Relaxed structures: V2Mo2O11

A uniaxial stress strained V2Mo2O11 along [0001]. Positive strain is tensile. Indices refer to the conventional cell of the ordered crystal (R-3m). The atoms and the rest of the lattice relaxed, so that the only stress is the imposed one.

V2Mo2O11 (R-3m), -0.5% uniaxial strain along [0001], relaxed in PBE+D3(BJ):
{"group": "R-3m", "cell": {"a": 5.432, "c": 24.717}, "sites": [["Mo", "6c", 0, 0, 0.1122], ["O", "6c", 0, 0, 0.1818], ["O", "9e", 0, 0.5, 0], ["O", "18h", 0.0213, 0.5106, 0.2467], ["V", "6c", 0, 0, 0.3695]]}

V2Mo2O11 (R-3m), -1% uniaxial strain along [0001], relaxed in PBE+D3(BJ):
{"group": "R-3m", "cell": {"a": 5.436, "c": 24.592}, "sites": [["Mo", "6c", 0, 0, 0.1125], ["O", "6c", 0, 0, 0.1824], ["O", "9e", 0, 0.5, 0], ["O", "18h", 0.0213, 0.5106, 0.2464], ["V", "6c", 0, 0, 0.3696]]}

V2Mo2O11 (R-3m), -1.5% uniaxial strain along [0001], relaxed in PBE+D3(BJ):
{"group": "R-3m", "cell": {"a": 5.439, "c": 24.468}, "sites": [["Mo", "6c", 0, 0, 0.1128], ["O", "6c", 0, 0, 0.1831], ["O", "9e", 0, 0.5, 0], ["O", "18h", 0.0213, 0.5107, 0.246], ["V", "6c", 0, 0, 0.3697]]}

V2Mo2O11 (R-3m), -1.5% uniaxial strain along [0001], other dimensions held, relaxed in PBE+D3(BJ):
{"group": "R-3m", "cell": {"a": 5.429, "c": 24.468}, "sites": [["Mo", "6c", 0, 0, 0.113], ["O", "6c", 0, 0, 0.1833], ["O", "9e", 0, 0.5, 0], ["O", "18h", 0.0215, 0.5107, 0.2459], ["V", "6c", 0, 0, 0.3698]]}
